Relaxed structures: TaZnGaAl

In TaZnGaAl, every Al atom was replaced by Mg, Si or Ge. Each began in the structure of TaZnGaAl, and the atoms and the lattice relaxed within its symmetry.

TaZnGaAl (I-4m2), relaxed in PBEsol (our DFT code):
{"group": "I-4m2", "cell": {"a": 3.752, "c": 8.65}, "sites": [["Al", "2b", 0, 0, 0.5], ["Ga", "2c", 0, 0.5, 0.25], ["Ta", "2a", 0, 0, 0], ["Zn", "2d", 0, 0.5, 0.75]]}

TaZnGaAl (I-4m2), relaxed in rMS-RPBEl (VASP):
{"group": "I-4m2", "cell": {"a": 3.78, "c": 8.691}, "sites": [["Al", "2b", 0, 0, 0.5], ["Ga", "2c", 0, 0.5, 0.25], ["Ta", "2a", 0, 0, 0], ["Zn", "2d", 0, 0.5, 0.75]]}

TaZnGaAl (I-4m2), relaxed in HSE06 (our DFT code):
{"group": "I-4m2", "cell": {"a": 3.767, "c": 8.786}, "sites": [["Al", "2b", 0, 0, 0.5], ["Ga", "2c", 0, 0.5, 0.25], ["Ta", "2a", 0, 0, 0], ["Zn", "2d", 0, 0.5, 0.75]]}

TaZnGaAl (I-4m2), relaxed in HISS (our DFT code):
{"group": "I-4m2", "cell": {"a": 3.751, "c": 8.752}, "sites": [["Al", "2b", 0, 0, 0.5], ["Ga", "2c", 0, 0.5, 0.25], ["Ta", "2a", 0, 0, 0], ["Zn", "2d", 0, 0.5, 0.75]]}

TaZnGaMg (I-4m2), unstable to distortion according to a learned potential, relaxed in PBEsol (our DFT code):
{"group": "I-4m2", "cell": {"a": 4.056, "c": 7.829}, "sites": [["Ga", "2c", 0, 0.5, 0.25], ["Mg", "2b", 0, 0, 0.5], ["Ta", "2a", 0, 0, 0], ["Zn", "2d", 0, 0.5, 0.75]]}

TaZnGaMg (I-4m2), unstable to distortion according to a learned potential, relaxed in rMS-RPBEl (VASP):
{"group": "I-4m2", "cell": {"a": 4.113, "c": 7.82}, "sites": [["Ga", "2c", 0, 0.5, 0.25], ["Mg", "2b", 0, 0, 0.5], ["Ta", "2a", 0, 0, 0], ["Zn", "2d", 0, 0.5, 0.75]]}

TaZnGaMg (I-4m2), unstable to distortion according to a learned potential, relaxed in HSE06 (our DFT code):
{"group": "I-4m2", "cell": {"a": 4.053, "c": 8.052}, "sites": [["Ga", "2c", 0, 0.5, 0.25], ["Mg", "2b", 0, 0, 0.5], ["Ta", "2a", 0, 0, 0], ["Zn", "2d", 0, 0.5, 0.75]]}

TaZnGaMg (I-4m2), unstable to distortion according to a learned potential, relaxed in HISS (our DFT code):
{"group": "I-4m2", "cell": {"a": 4.0, "c": 8.172}, "sites": [["Ga", "2c", 0, 0.5, 0.25], ["Mg", "2b", 0, 0, 0.5], ["Ta", "2a", 0, 0, 0], ["Zn", "2d", 0, 0.5, 0.75]]}

TaZnGaSi (I-4m2), relaxed in PBEsol (our DFT code):
{"group": "I-4m2", "cell": {"a": 3.663, "c": 8.755}, "sites": [["Ga", "2c", 0, 0.5, 0.25], ["Si", "2b", 0, 0, 0.5], ["Ta", "2a", 0, 0, 0], ["Zn", "2d", 0, 0.5, 0.75]]}

TaZnGaSi (I-4m2), relaxed in rMS-RPBEl (VASP):
{"group": "I-4m2", "cell": {"a": 3.683, "c": 8.799}, "sites": [["Ga", "2c", 0, 0.5, 0.25], ["Si", "2b", 0, 0, 0.5], ["Ta", "2a", 0, 0, 0], ["Zn", "2d", 0, 0.5, 0.75]]}

TaZnGaSi (I-4m2), relaxed in HSE06 (our DFT code):
{"group": "I-4m2", "cell": {"a": 3.684, "c": 8.843}, "sites": [["Ga", "2c", 0, 0.5, 0.25], ["Si", "2b", 0, 0, 0.5], ["Ta", "2a", 0, 0, 0], ["Zn", "2d", 0, 0.5, 0.75]]}

TaZnGaSi (I-4m2), relaxed in HISS (our DFT code):
{"group": "I-4m2", "cell": {"a": 3.669, "c": 8.795}, "sites": [["Ga", "2c", 0, 0.5, 0.25], ["Si", "2b", 0, 0, 0.5], ["Ta", "2a", 0, 0, 0], ["Zn", "2d", 0, 0.5, 0.75]]}

TaZnGaGe (I-4m2), relaxed in PBEsol (our DFT code):
{"group": "I-4m2", "cell": {"a": 3.722, "c": 8.844}, "sites": [["Ga", "2c", 0, 0.5, 0.25], ["Ge", "2b", 0, 0, 0.5], ["Ta", "2a", 0, 0, 0], ["Zn", "2d", 0, 0.5, 0.75]]}

TaZnGaGe (I-4m2), relaxed in rMS-RPBEl (VASP):
{"group": "I-4m2", "cell": {"a": 3.743, "c": 8.88}, "sites": [["Ga", "2c", 0, 0.5, 0.25], ["Ge", "2b", 0, 0, 0.5], ["Ta", "2a", 0, 0, 0], ["Zn", "2d", 0, 0.5, 0.75]]}

TaZnGaGe (I-4m2), relaxed in HSE06 (our DFT code):
{"group": "I-4m2", "cell": {"a": 3.746, "c": 8.924}, "sites": [["Ga", "2c", 0, 0.5, 0.25], ["Ge", "2b", 0, 0, 0.5], ["Ta", "2a", 0, 0, 0], ["Zn", "2d", 0, 0.5, 0.75]]}

TaZnGaGe (I-4m2), relaxed in HISS (our DFT code):
{"group": "I-4m2", "cell": {"a": 3.728, "c": 8.882}, "sites": [["Ga", "2c", 0, 0.5, 0.25], ["Ge", "2b", 0, 0, 0.5], ["Ta", "2a", 0, 0, 0], ["Zn", "2d", 0, 0.5, 0.75]]}

TaZnGaMg (I-4m2), held on the lattice of TaZnGaAl, relaxed in r2SCAN (our DFT code):
{"group": "I-4m2", "cell": {"a": 3.761, "c": 8.7}, "sites": [["Ga", "2c", 0, 0.5, 0.25], ["Mg", "2b", 0, 0, 0.5], ["Ta", "2a", 0, 0, 0], ["Zn", "2d", 0, 0.5, 0.75]]}

TaZnGaMg (I-4m2), held on the lattice of TaZnGaAl, relaxed in PBEsol (our DFT code):
{"group": "I-4m2", "cell": {"a": 3.752, "c": 8.65}, "sites": [["Ga", "2c", 0, 0.5, 0.25], ["Mg", "2b", 0, 0, 0.5], ["Ta", "2a", 0, 0, 0], ["Zn", "2d", 0, 0.5, 0.75]]}

TaZnGaMg (I-4m2), held on the lattice of TaZnGaAl, relaxed in rMS-RPBEl (VASP):
{"group": "I-4m2", "cell": {"a": 3.78, "c": 8.691}, "sites": [["Ga", "2c", 0, 0.5, 0.25], ["Mg", "2b", 0, 0, 0.5], ["Ta", "2a", 0, 0, 0], ["Zn", "2d", 0, 0.5, 0.75]]}

TaZnGaMg (I-4m2), held on the lattice of TaZnGaAl, relaxed in HSE06 (our DFT code):
{"group": "I-4m2", "cell": {"a": 3.767, "c": 8.786}, "sites": [["Ga", "2c", 0, 0.5, 0.25], ["Mg", "2b", 0, 0, 0.5], ["Ta", "2a", 0, 0, 0], ["Zn", "2d", 0, 0.5, 0.75]]}

TaZnGaMg (I-4m2), held on the lattice of TaZnGaAl, relaxed in HISS (our DFT code):
{"group": "I-4m2", "cell": {"a": 3.751, "c": 8.752}, "sites": [["Ga", "2c", 0, 0.5, 0.25], ["Mg", "2b", 0, 0, 0.5], ["Ta", "2a", 0, 0, 0], ["Zn", "2d", 0, 0.5, 0.75]]}
